Relaxed structures: Sc2InGaO6

Biaxial strain was applied to Sc2InGaO6 in the (11-20) plane. Positive strain is tensile. The atoms and the rest of the lattice relaxed, so that the only stress is the imposed one.

Sc2InGaO6 (R3), -2% biaxial strain in the (11-20) plane, relaxed in PBEsol:
10
Lattice="3.9636 -2.7303 2.706 0.3878 -5.4473 0.0141 3.9559 -2.717 -2.681" pbc="T T T"
O 4.949 -6.247 -1.741
O 2.188 -5.48 -1.144
O 4.827 -3.465 -0.839
Sc 7.129 -9.379 0.026
Ga 5.374 -7.026 0.017
In 2.992 -3.946 0.03
Sc 1.218 -1.569 0.009
O 3.606 -7.269 0.769
O 5.939 -5.49 1.06
O 3.314 -4.602 2.009

Sc2InGaO6 (R3), -1% biaxial strain in the (11-20) plane, relaxed in PBEsol:
10
Lattice="4.0021 -2.7549 2.6763 0.3917 -5.5029 0.0073 3.9983 -2.748 -2.6636" pbc="T T T"
O 5.002 -6.311 -1.739
O 2.211 -5.535 -1.131
O 4.878 -3.499 -0.838
Sc 7.204 -9.462 0.013
Ga 5.426 -7.104 0.008
In 3.02 -3.972 0.015
Sc 1.226 -1.593 0.005
O 3.641 -7.349 0.753
O 6.003 -5.547 1.03
O 3.349 -4.656 1.984

Sc2InGaO6 (R3), +1% biaxial strain in the (11-20) plane, relaxed in PBEsol:
10
Lattice="4.079 -2.8035 2.6159 0.3997 -5.6141 -0.0079 4.083 -2.8106 -2.6295" pbc="T T T"
O 5.107 -6.443 -1.735
O 2.254 -5.643 -1.11
O 4.979 -3.568 -0.837
Sc 7.354 -9.629 -0.015
Ga 5.528 -7.263 -0.009
In 3.077 -4.024 -0.015
Sc 1.239 -1.64 -0.005
O 3.712 -7.506 0.718
O 6.133 -5.661 0.971
O 3.424 -4.763 1.93

Sc2InGaO6 (R3), +2% biaxial strain in the (11-20) plane, relaxed in PBEsol:
10
Lattice="4.1173 -2.8274 2.5847 0.4036 -5.6697 -0.0166 4.1255 -2.8423 -2.6134" pbc="T T T"
O 5.16 -6.509 -1.734
O 2.276 -5.696 -1.102
O 5.03 -3.604 -0.838
Sc 7.43 -9.713 -0.032
Ga 5.578 -7.343 -0.018
In 3.106 -4.051 -0.03
Sc 1.245 -1.662 -0.01
O 3.747 -7.584 0.698
O 6.198 -5.717 0.94
O 3.463 -4.817 1.901

Sc2InGaO6 (R3), +2% biaxial strain in the (11-20) plane, other dimensions held, relaxed in PBEsol:
10
Lattice="4.1214 -2.8349 2.6463 0.4036 -5.6697 0 4.1214 -2.8349 -2.6463" pbc="T T T"
O 5.156 -6.508 -1.739
O 2.28 -5.699 -1.109
O 5.028 -3.608 -0.834
Sc 7.421 -9.715 0.003
Ga 5.58 -7.333 0.005
In 3.102 -4.057 -0.007
Sc 1.249 -1.654 -0.003
O 3.75 -7.585 0.741
O 6.201 -5.719 0.993
O 3.464 -4.818 1.95
